Relaxed structures: Pt2RuNiSi4

In Pt2RuNiSi4 at 12 GPa, every Ni atom was replaced by Ti, Co or Ir. Each began in the structure of Pt2RuNiSi4, and the atoms and the lattice relaxed at 12 GPa within its symmetry.

Pt2RuTiSi4 (Pm), at 12 GPa, relaxed in PBE (VASP):
{"group": "Pm", "cell": {"a": 5.618, "b": 3.126, "c": 6.397, "beta": 90.36}, "sites": [["Pt", "1a", 0.506, 0, 0.2942], ["Pt", "1b", 0.9924, 0.5, 0.8214], ["Ru", "1b", 0.4874, 0.5, 0.6939], ["Si", "1a", 0.1776, 0, 0.5608], ["Si", "1a", 0.6726, 0, 0.9294], ["Si", "1b", 0.3362, 0.5, 0.048], ["Si", "1b", 0.8201, 0.5, 0.4562], ["Ti", "1a", 0.0076, 0, 0.1961]]}

Pt2RuCoSi4 (Pm), at 12 GPa, relaxed in PBE (VASP):
{"group": "Pm", "cell": {"a": 5.417, "b": 3.207, "c": 6.109, "beta": 90.5}, "sites": [["Co", "1a", 0.0048, 0, 0.7952], ["Pt", "1a", 0.5066, 0, 0.7006], ["Pt", "1b", 0.9926, 0.5, 0.1891], ["Ru", "1b", 0.4952, 0.5, 0.3038], ["Si", "1a", 0.1773, 0, 0.4419], ["Si", "1a", 0.6801, 0, 0.0619], ["Si", "1b", 0.3112, 0.5, 0.932], ["Si", "1b", 0.8322, 0.5, 0.5755]]}

Pt2RuIrSi4 (Pm), at 12 GPa, spin-polarized, relaxed in PBE (VASP):
{"group": "Pm", "cell": {"a": 5.46, "b": 3.316, "c": 6.153, "beta": 90.12}, "sites": [["Ir", "1a", 0.0021, 0, 0.7973], ["Pt", "1a", 0.5028, 0, 0.6994], ["Pt", "1b", 0.995, 0.5, 0.1985], ["Ru", "1b", 0.4961, 0.5, 0.301], ["Si", "1a", 0.1843, 0, 0.4298], ["Si", "1a", 0.6759, 0, 0.0704], ["Si", "1b", 0.3214, 0.5, 0.9363], ["Si", "1b", 0.8224, 0.5, 0.5673]]}
